Trigonal Y5Ti3Sb8 from first principles

Y5Ti3Sb8 was built from Y5Sc3Sb8 (R-3m) by replacing Sc by Ti.

Structure relaxed by r2SCAN in the program VASP. Relaxed separately: PBEsol (VASP) and the machine-learned potential MACE-MPA-0.

Computing times, on virtual CPUs of a shared Intel Xeon server
Method | k-points | One run
r2SCAN (VASP) | 5×5×5 | not given
PBEsol (VASP) | 5×5×5 | not given
MACE-MPA-0 | n/a | under 1 s on 1 CPU
PBEsol+DMFT (w2dynamics) | 6×6×6 | 17 min on 8 CPUs
One run is the wall time to compute the 16-atom cell from scratch, at fixed geometry with those k-points, plus any analysis of its bands, orbitals and charges, which differs between methods. DMFT's k-points and times are for primitive cells, which can have fewer atoms, and one run covers its bands and all the iterations of its loop.

The density of states is a broadened average over interpolated bands, and can be 20% or more from the value at the Fermi level itself.

The crystal is trigonal (R-3m). Its primitive cell in extended XYZ format, in Å:
16
Lattice="4.214 2.433 6.9197 -4.214 2.433 6.9197 0 -4.866 6.9197" pbc="T T T"
Ti 0 2.433 6.92
Ti -2.107 -1.216 6.92
Ti 2.107 -1.216 6.92
Y 0 0 0
Y 0 0 10.38
Y 0 -2.433 3.46
Y 2.107 1.216 3.46
Y -2.107 1.216 3.46
Sb 0 0 5.387
Sb 0 0 15.372
Sb 2.025 -1.169 12.242
Sb -2.025 1.169 8.517
Sb 0 2.339 12.242
Sb 0 -2.339 8.517
Sb -2.025 -1.169 12.242
Sb 2.025 1.169 8.517

Formation energy (eV/atom): r2SCAN gives −0.973, PBEsol gives −0.836, MACE-MPA-0 gives −0.796
Volume per atom (Å³): r2SCAN gives 26.60, PBEsol gives 25.54, MACE-MPA-0 gives 26.70
Bulk modulus (GPa): MACE-MPA-0 gives 63
Density of states within 0.4 eV of E_F (states/eV per atom): r2SCAN gives 0.63, PBEsol gives 0.63

It has no band gap in r2SCAN, and the states at the Fermi level are mainly Ti d. Dynamical mean-field theory (PBEsol+DMFT in w2dynamics; U = 3.7 eV and J = 0.57 eV on Ti d; a static U of 2 eV on Sb p) describes the paramagnet at 600 K. Such results depend on U and J, and some true Mott insulators stay metals. The paramagnet is a Fermi liquid. It has a mass enhancement of 1.3 and no large unscreened d moment.

At 0 K, MACE-MPA-0 finds no imaginary vibration at the zone centre.